Crystal record: Hf2Ti4SiGeO16 (Immm)

This crystal was built from HfSn2GeO8 (Cmmm; itself made from SnO2 by substitution) by replacing Sn by Ti, then replacing 50% of the Ge by Si in an ordered pattern.

Method
r2SCAN: meta-GGA DFT (VASP), gave the structure
HSE06: hybrid DFT (VASP), at the r2SCAN geometry
PBEsol: plane-wave DFT (VASP), relaxed for itself

Computing times, on virtual CPUs of a shared Intel Xeon server
Method | k-points | One run
r2SCAN (VASP) | 4×4×4 | not given
PBEsol (VASP) | 4×4×4 | not given
LAK (VASP) | 4×4×4 | not given
TASK (GPAW) | 4×4×4 | 29 min on 8 CPUs
HSE06 (VASP) | 2×2×2 | not given
PBEsol0 (VASP) | 2×2×2 | not given
One run is the wall time to compute the 24-atom cell from scratch, at fixed geometry with those k-points, plus any analysis of its bands, orbitals and charges, which differs between methods.

Optical values are for the mean permittivity over polarisations, from direct transitions, broadened by 0.1 eV or more, and lack excitons, local fields and phonons. They have a k-mesh of their own (6×6×6), which can leave them a few per cent off. For HSE06 they come from the transitions of r2SCAN, all moved by the difference between the direct gaps, which can jump by a few tenths of an eV where that gap changes its k-point or its bands. The onset of absorption is not the band gap. In tests on known crystals, it was typically 23% too low in PBEsol and 8% too low in r2SCAN, but 9% too high with the hybrid HSE06. In tests on transparent crystals, the index at 589 nm was typically 11% too high in PBEsol and 6% too high in r2SCAN, and 3 or 4% off with the hybrid HSE06.

Properties
Property | r2SCAN | HSE06 | PBEsol
Band gap (eV) | 2.23 | 3.42 | 1.80
Formation energy (eV/atom) | −3.193 | n/a | −3.002
Volume per atom (Å³) | 10.44 | n/a | 10.40
Onset of strong absorption (10 per μm), in eV | 3.44 | 4.54 | 3.03
Reflectance at 589 nm (%) | 18.0 | 14.9 | 21.6
Refractive index at 589 nm | 2.48 | 2.26 | 2.74

In r2SCAN the gap is direct in this ordered cell; the valence edge is mainly O p; the conduction edge is mainly Ti d.

Stability
At 0 K, the machine-learned potential SevenNet-0 finds it unstable, with imaginary vibration at the zone centre (down to 131i cm⁻¹).

Structure
data_Hf2Ti4SiGeO16
_symmetry_space_group_name_H-M 'Immm'
_symmetry_Int_Tables_number 71
_cell_length_a 6.425
_cell_length_b 6.513
_cell_length_c 11.975
_cell_angle_alpha 90
_cell_angle_beta 90
_cell_angle_gamma 90
loop_
_atom_site_label
_atom_site_fract_x
_atom_site_fract_y
_atom_site_fract_z
O1 0.1901 0 0.3917
O2 0.1968 0 0.1164
O3 0 0.3135 0.2488
O4 0 0.2985 0
O5 0.5 0.206 0
Si1 0 0 0.5
Ge1 0 0 0
Ti1 0 0.5 0.1204
Ti2 0.5 0 0.12
Hf1 0 0 0.2532